Computed properties of Ag7In2Sn (Cm)

Ag7In2Sn was built from Ag7Sn3 (C2/m) by replacing 66.7% of the Sn by In in an ordered pattern.

Our DFT code relaxed the cell in r2SCAN, with our DFT code's soft PAW datasets, plane waves to 500 eV, Gaussian smearing of 0.1 eV. A copy was also relaxed with PBEsol (our DFT code), the machine-learned potential PET-OMat-S and GAM (VASP).

Computing times, on virtual CPUs of a shared AMD EPYC server
Method | k-points | One run
r2SCAN (our DFT code) | 8×8×5 | 4 min on 1 CPU
PBEsol (our DFT code) | 8×8×5 | 2.3 min on 1 CPU
GAM (VASP) | 8×8×5 | not given
PET-OMat-S | n/a | under 1 s on 1 CPU
One run is the wall time to compute the 10-atom cell from scratch, at fixed geometry with those k-points, plus any analysis of its bands, orbitals and charges, which differs between methods.

r2SCAN: This metal's shear constants change too much with the k-mesh or smearing to give. GAM is a nonseparable gradient functional of the Minnesota family, made for molecules, including those with transition metals. The density of states is a broadened average over interpolated bands, and can be 20% or more from the value at the Fermi level itself.

Formation energy (eV/atom): r2SCAN gives −0.003, PBEsol gives −0.042, PET-OMat-S gives −0.026, GAM gives −0.051
Volume per atom (Å³): r2SCAN gives 18.93, PBEsol gives 18.28, PET-OMat-S gives 19.60, GAM gives 20.52
Bulk modulus (GPa): r2SCAN gives 85, PBEsol gives 97, PET-OMat-S gives 69
Density of states within 0.4 eV of E_F (states/eV per atom): r2SCAN gives 0.28, PBEsol gives 0.29, GAM gives 0.31

It has no band gap in r2SCAN.

At 0 K, PBEsol finds no imaginary vibration at the zone centre.

The crystal is monoclinic (Cm). Its primitive cell in extended XYZ format, in Å:
10
Lattice="7.6349 -2.1186 0.0456 7.6349 2.1186 0.0456 -1.264 0 5.8438" pbc="T T T"
Ag -1.247 0 5.84
Ag 2.277 0 3.523
Ag 11.704 0 2.405
Ag 5.88 0 1.202
Ag 8.136 0 4.745
Ag 5.283 0 4.1
Ag 8.731 0 1.819
In -0.63 0 2.916
In 2.854 0 0.687
Sn 11.139 0 5.27